Relaxed structures: Ag2In

The amount of Cd in Ag2In was varied, by putting it in place of one In atom (site 1 of 2) in cells of 27 and 18 atoms. In each cell the atoms and the lattice relaxed.

Ag2In (P-62m), relaxed in r2SCAN:
{"group": "P-62m", "cell": {"a": 8.086, "c": 3.027}, "sites": [["Ag", "3f", 0, 0.3621, 0], ["Ag", "3g", 0, 0.6941, 0.5], ["In", "1a", 0, 0, 0], ["In", "2d", "1/3", "2/3", 0.5]]}

Ag2In (P-62m), relaxed in PBEsol:
{"group": "P-62m", "cell": {"a": 7.994, "c": 2.992}, "sites": [["Ag", "3f", 0, 0.3613, 0], ["Ag", "3g", 0, 0.6939, 0.5], ["In", "1a", 0, 0, 0], ["In", "2d", "1/3", "2/3", 0.5]]}

Ag2In (P-62m), relaxed in HSE03:
{"group": "P-62m", "cell": {"a": 8.177, "c": 3.01}, "sites": [["Ag", "3f", 0, 0.3605, 0], ["Ag", "3g", 0, 0.6928, 0.5], ["In", "1a", 0, 0, 0], ["In", "2d", "1/3", "2/3", 0.5]]}

Cd substituting for In (site 1 of 2) in Ag2In (P-62m), 11.1% Cd, relaxed in r2SCAN:
{"group": "P-62m", "cell": {"a": 8.122, "c": 8.936}, "sites": [["Ag", "3f", 0, 0.3597, 0], ["Ag", "3g", 0, 0.6938, 0.5], ["Ag", "6i", 0, 0.3601, 0.3329], ["Ag", "6i", 0, 0.6932, 0.1663], ["Cd", "1a", 0, 0, 0], ["In", "2d", "1/3", "2/3", 0.5], ["In", "2e", 0, 0, 0.3297], ["In", "4h", "1/3", "2/3", 0.1662]]}

Cd substituting for In (site 1 of 2) in Ag2In (P-62m), 11.1% Cd, relaxed in PBEsol:
{"group": "P-62m", "cell": {"a": 8.024, "c": 8.842}, "sites": [["Ag", "3f", 0, 0.3588, 0], ["Ag", "3g", 0, 0.694, 0.5], ["Ag", "6i", 0, 0.3595, 0.3331], ["Ag", "6i", 0, 0.6928, 0.1662], ["Cd", "1a", 0, 0, 0], ["In", "2d", "1/3", "2/3", 0.5], ["In", "2e", 0, 0, 0.3294], ["In", "4h", "1/3", "2/3", 0.1662]]}

Cd substituting for In (site 1 of 2) in Ag2In (P-62m), 11.1% Cd, relaxed in HSE06:
{"group": "P-62m", "cell": {"a": 8.17, "c": 8.99}, "sites": [["Ag", "3f", 0, 0.3602, 0], ["Ag", "3g", 0, 0.6936, 0.5], ["Ag", "6i", 0, 0.3595, 0.3329], ["Ag", "6i", 0, 0.6924, 0.1668], ["Cd", "1a", 0, 0, 0], ["In", "2d", "1/3", "2/3", 0.5], ["In", "2e", 0, 0, 0.3296], ["In", "4h", "1/3", "2/3", 0.1663]]}

Cd substituting for In (site 1 of 2) in Ag2In (P-62m), 11.1% Cd, relaxed in HSE03:
{"group": "P-62m", "cell": {"a": 8.18, "c": 9.004}, "sites": [["Ag", "3f", 0, 0.3601, 0], ["Ag", "3g", 0, 0.6936, 0.5], ["Ag", "6i", 0, 0.3596, 0.3329], ["Ag", "6i", 0, 0.6926, 0.1667], ["Cd", "1a", 0, 0, 0], ["In", "2d", "1/3", "2/3", 0.5], ["In", "2e", 0, 0, 0.3296], ["In", "4h", "1/3", "2/3", 0.1663]]}

Cd substituting for In (site 1 of 2) in Ag2In (P-62m), 16.7% Cd, relaxed in r2SCAN:
{"group": "P-62m", "cell": {"a": 8.093, "c": 5.984}, "sites": [["Ag", "3f", 0, 0.359, 0], ["Ag", "3g", 0, 0.3593, 0.5], ["Ag", "6i", 0, 0.6936, 0.2494], ["Cd", "1a", 0, 0, 0], ["In", "1b", 0, 0, 0.5], ["In", "4h", "1/3", "2/3", 0.2504]]}

Cd substituting for In (site 1 of 2) in Ag2In (P-62m), 16.7% Cd, relaxed in PBEsol:
{"group": "P-62m", "cell": {"a": 7.995, "c": 5.924}, "sites": [["Ag", "3f", 0, 0.6416, 0], ["Ag", "3g", 0, 0.6406, 0.5], ["Ag", "6i", 0, 0.3066, 0.2494], ["Cd", "1a", 0, 0, 0], ["In", "1b", 0, 0, 0.5], ["In", "4h", "1/3", "2/3", 0.2502]]}

Cd substituting for In (site 1 of 2) in Ag2In (P-62m), 16.7% Cd, relaxed in HSE06:
{"group": "P-62m", "cell": {"a": 8.141, "c": 6.02}, "sites": [["Ag", "3f", 0, 0.6405, 0], ["Ag", "3g", 0, 0.6414, 0.5], ["Ag", "6i", 0, 0.3071, 0.25], ["Cd", "1a", 0, 0, 0], ["In", "1b", 0, 0, 0.5], ["In", "4h", "1/3", "2/3", 0.2506]]}

Cd substituting for In (site 1 of 2) in Ag2In (P-62m), 16.7% Cd, relaxed in HSE03:
{"group": "P-62m", "cell": {"a": 8.151, "c": 6.029}, "sites": [["Ag", "3f", 0, 0.3595, 0], ["Ag", "3g", 0, 0.3587, 0.5], ["Ag", "6i", 0, 0.6931, 0.2499], ["Cd", "1a", 0, 0, 0], ["In", "1b", 0, 0, 0.5], ["In", "4h", "1/3", "2/3", 0.2505]]}
